Crystal record: LiCe2OsO6 (P21/c)

This crystal was modelled from LiLa2OsO6 (P21/c) by replacing La by Ce.

Method
Structure relaxed by PBEsol in the program VASP. Also run on that structure: the hybrid HSE06 (VASP). Relaxed separately: the machine-learned potential SevenNet-0.

Computing times, on virtual CPUs of a shared AMD EPYC server
Method | k-points | One run
PBEsol (VASP) | 4×4×3 | 5.7 min on 8 CPUs
r2SCAN (VASP) | 4×4×3 | 8.1 min on 12 CPUs
HSE06 (VASP) | 3×2×2 | 30 min on 16 CPUs
SevenNet-0 | n/a | under 1 s on 1 CPU
One run is the wall time to compute the 20-atom cell from scratch, at fixed geometry with those k-points, plus any analysis of its bands, orbitals and charges, which differs between methods.

Spin-orbit coupling is left out of the properties listed below, though the crystal holds Os. The spins were started parallel, and another order may lie lower.

Structure
The crystal is monoclinic (P21/c). Its primitive cell in extended XYZ format, in Å:
20
Lattice="5.2303 0 -0.0096 0 5.8597 0 -5.2151 0 7.4738" pbc="T T T"
Li -2.608 2.93 3.737
Li 0 0 0
O -4.298 4.009 7.07
O 4.313 1.851 0.394
O 1.706 1.079 4.131
O -1.691 4.781 3.333
O -3.461 1.169 7.013
O 3.476 4.691 0.451
O 0.868 4.099 4.188
O -0.853 1.761 3.276
O -1.955 3.167 5.584
O 1.971 2.693 1.881
O -0.637 0.237 5.618
O 0.652 5.623 1.847
Ce -0.145 3.47 1.837
Ce 0.16 2.39 5.627
Ce 2.767 0.54 1.89
Ce -2.752 5.32 5.574
Os 2.615 2.93 -0.005
Os 0.008 0 3.732

Properties
Property | PBEsol | HSE06 | SevenNet-0
Band gap (eV) | 0.11 | 1.16 | n/a
Formation energy (eV/atom) | −2.584 | n/a | −2.500
Spin moment per atom (μB) | 0.10 | 0.10 | n/a
Volume per atom (Å³) | 11.44 | n/a | 12.10
Bulk modulus (GPa) | n/a | n/a | 100

The PBEsol gap is so narrow that the bands may be crossed or inverted.

Stability
At 0 K, SevenNet-0 finds no imaginary vibration in a supercell of 80 atoms.